Sn2WMo2S10 (Cm)

The starting structure is that of MoS2 (R3m), with 2/5 of the Mo replaced by Sn and 1/5 of the Mo replaced by W in one ordered arrangement.

Structure relaxed by HSE06+D3 in the program VASP. Relaxed separately: r2SCAN+D3(BJ) (our DFT code), r2SCAN+D3(BJ)-ATM (our DFT code) and rVV10 (our DFT code).

Computing times, on virtual CPUs of a shared Intel Xeon server
Method | k-points | One run
HSE06+D3 (VASP) | 2×2×2 | not given
rVV10 (our DFT code) | 5×5×4 | 2 min on 2 CPUs
r2SCAN+D3(BJ) (our DFT code) | 5×5×4 | 5.2 min on 2 CPUs
r2SCAN+D3(BJ)-ATM (our DFT code) | 5×5×4 | 2.7 min on 2 CPUs
PBEsol+DMFT (w2dynamics) | 6×6×6 | not given
One run is the wall time to compute the 15-atom cell from scratch, at fixed geometry with those k-points, plus any analysis of its bands, orbitals and charges, which differs between methods. Semilocal runs correct the energies, forces and stresses of HSE06+D3 (VASP) for a coarse k-mesh, and a single run's time leaves them out. DMFT's k-points and times are for primitive cells, which can have fewer atoms, and one run covers its bands and all the iterations of its loop.

Spin-orbit coupling is left out of the properties listed below, though the crystal holds W. The formation energy's elemental references include the S8 molecule. HSE06+D3 (VASP): In tests on layered crystals, this functional mostly had a layer's own lattice within 1%, but put the layers 2 to 3% too far apart. The HSE06+D3 k-mesh is coarse, which can put its gap about 0.1 eV off.

Monoclinic, Cm (No. 8), with a = 5.619 Å, b = 17.203 Å, c = 6.522 Å, β = 107.7°
S 4b (0.245, 0.1863, 0.250), 4b (0.063, 0.1863, 0.749), 4b (0.210, 0.4078, 0.245), 4b (0.036, 0.4079, 0.754), 2a (0.208, 0, 0.250), 2a (0.031, 0, 0.748)
Mo 4b (0.291, 0.0878, 0.999)
Sn 4b (0.300, 0.3015, 0.000)
W 2a (0.801, 0, 0.999)

Sn has 6 S at 2.53 to 2.66 Å; Mo has 6 S at 2.37 to 2.43 Å; W has 6 S at 2.37 to 2.42 Å.

Property | HSE06+D3 | r2SCAN+D3(BJ) | r2SCAN+D3(BJ)-ATM | rVV10
Band gap (eV) | 0.80 | 0.41 | 0.41 | 0.36
Formation energy (eV/atom) | n/a | −0.594 | −0.589 | −0.543
Volume per atom (Å³) | 20.02 | 20.04 | 20.28 | 21.07
Harmonic-mean electron mass (m_e) | n/a | 1.367 | 1.407 | 1.051
Harmonic-mean hole mass (m_e) | n/a | 0.37 | 0.37 | n/a

In HSE06+D3 the gap is indirect. Dynamical mean-field theory (PBEsol+DMFT in w2dynamics; U = 3.2 eV and J = 0.53 eV on Mo d; a static U of 3 eV on S p) describes the paramagnet at 600 K. Such results depend on U and J, and some true Mott insulators stay metals. The paramagnet is a semimetal, or has a gap too narrow to survive at this temperature. It has no large unscreened d moment.